Relaxed structures: PtPd3Si4

Biaxial strain was applied to PtPd3Si4 in the (010) plane. Positive strain is tensile. Indices refer to the conventional cell of the ordered crystal (Pm). The atoms and the rest of the lattice relaxed, so that the only stress is the imposed one.

PtPd3Si4 (Pm), +1.2% biaxial strain in the (010) plane, relaxed in r2SCAN (VASP):
{"group": "Pm", "cell": {"a": 5.646, "b": 3.458, "c": 6.149, "beta": 90.05}, "sites": [["Pd", "1a", 0.5001, 0, 0.3035], ["Pd", "1a", 0.9992, 0, 0.194], ["Pd", "1b", 0.9994, 0.5, 0.8104], ["Pt", "1b", 0.5001, 0.5, 0.692], ["Si", "1a", 0.1814, 0, 0.5737], ["Si", "1a", 0.6757, 0, 0.9253], ["Si", "1b", 0.3212, 0.5, 0.0719], ["Si", "1b", 0.8229, 0.5, 0.4294]]}

PtPd3Si4 (Pm), +1.2% biaxial strain in the (010) plane, relaxed in PBE (VASP):
{"group": "Pm", "cell": {"a": 5.683, "b": 3.47, "c": 6.187, "beta": 90.05}, "sites": [["Pd", "1a", 0.0007, 0, 0.1934], ["Pd", "1a", 0.5015, 0, 0.3039], ["Pd", "1b", 0.9979, 0.5, 0.8105], ["Pt", "1b", 0.4991, 0.5, 0.6918], ["Si", "1a", 0.1819, 0, 0.5739], ["Si", "1a", 0.6765, 0, 0.9253], ["Si", "1b", 0.3203, 0.5, 0.0723], ["Si", "1b", 0.8221, 0.5, 0.4289]]}

PtPd3Si4 (Pm), +2.4% biaxial strain in the (010) plane, relaxed in r2SCAN (VASP):
{"group": "Pm", "cell": {"a": 5.713, "b": 3.396, "c": 6.222, "beta": 90.05}, "sites": [["Pd", "1a", 0.4995, 0, 0.3019], ["Pd", "1a", 0.9985, 0, 0.1951], ["Pd", "1b", 0.9995, 0.5, 0.8099], ["Pt", "1b", 0.501, 0.5, 0.6926], ["Si", "1a", 0.1828, 0, 0.5711], ["Si", "1a", 0.6768, 0, 0.928], ["Si", "1b", 0.3198, 0.5, 0.0686], ["Si", "1b", 0.8221, 0.5, 0.4328]]}

PtPd3Si4 (Pm), +2.4% biaxial strain in the (010) plane, relaxed in PBE (VASP):
{"group": "Pm", "cell": {"a": 5.751, "b": 3.404, "c": 6.26, "beta": 90.05}, "sites": [["Pd", "1a", 0.0001, 0, 0.1945], ["Pd", "1a", 0.501, 0, 0.3024], ["Pd", "1b", 0.998, 0.5, 0.81], ["Pt", "1b", 0.4999, 0.5, 0.6925], ["Si", "1a", 0.1833, 0, 0.5711], ["Si", "1a", 0.6777, 0, 0.9283], ["Si", "1b", 0.3187, 0.5, 0.0688], ["Si", "1b", 0.8212, 0.5, 0.4324]]}

PtPd3Si4 (Pm), +3.6% biaxial strain in the (010) plane, relaxed in r2SCAN (VASP):
{"group": "Pm", "cell": {"a": 5.78, "b": 3.335, "c": 6.295, "beta": 90.05}, "sites": [["Pd", "1a", 0.4991, 0, 0.3004], ["Pd", "1a", 0.9978, 0, 0.1959], ["Pd", "1b", 0.9997, 0.5, 0.8095], ["Pt", "1b", 0.5016, 0.5, 0.6934], ["Si", "1a", 0.1839, 0, 0.5687], ["Si", "1a", 0.6778, 0, 0.9303], ["Si", "1b", 0.3185, 0.5, 0.0656], ["Si", "1b", 0.8217, 0.5, 0.4361]]}

PtPd3Si4 (Pm), +3.6% biaxial strain in the (010) plane, relaxed in PBE (VASP):
{"group": "Pm", "cell": {"a": 5.818, "b": 3.341, "c": 6.334, "beta": 90.05}, "sites": [["Pd", "1a", 0.5007, 0, 0.301], ["Pd", "1a", 0.9995, 0, 0.1953], ["Pd", "1b", 0.998, 0.5, 0.8096], ["Pt", "1b", 0.5004, 0.5, 0.6932], ["Si", "1a", 0.1844, 0, 0.5685], ["Si", "1a", 0.6788, 0, 0.9309], ["Si", "1b", 0.3174, 0.5, 0.0656], ["Si", "1b", 0.8207, 0.5, 0.4359]]}

PtPd3Si4 (Pm), +3.6% biaxial strain in the (010) plane, other dimensions held, relaxed in r2SCAN (VASP):
{"group": "Pm", "cell": {"a": 5.78, "b": 3.512, "c": 6.295, "beta": 90.05}, "sites": [["Pd", "1a", 0.4941, 0, 0.2994], ["Pd", "1a", 0.9924, 0, 0.1981], ["Pd", "1b", 0.0053, 0.5, 0.8071], ["Pt", "1b", 0.5062, 0.5, 0.6951], ["Si", "1a", 0.1874, 0, 0.5744], ["Si", "1a", 0.6781, 0, 0.9245], ["Si", "1b", 0.3177, 0.5, 0.071], ["Si", "1b", 0.8187, 0.5, 0.4304]]}

PtPd3Si4 (Pm), +3.6% biaxial strain in the (010) plane, other dimensions held, relaxed in PBE (VASP):
{"group": "Pm", "cell": {"a": 5.818, "b": 3.527, "c": 6.334, "beta": 90.05}, "sites": [["Pd", "1a", 0.4959, 0, 0.3], ["Pd", "1a", 0.9943, 0, 0.1972], ["Pd", "1b", 0.0035, 0.5, 0.8074], ["Pt", "1b", 0.5051, 0.5, 0.6949], ["Si", "1a", 0.1882, 0, 0.5748], ["Si", "1a", 0.6792, 0, 0.9242], ["Si", "1b", 0.3162, 0.5, 0.0718], ["Si", "1b", 0.8176, 0.5, 0.4296]]}
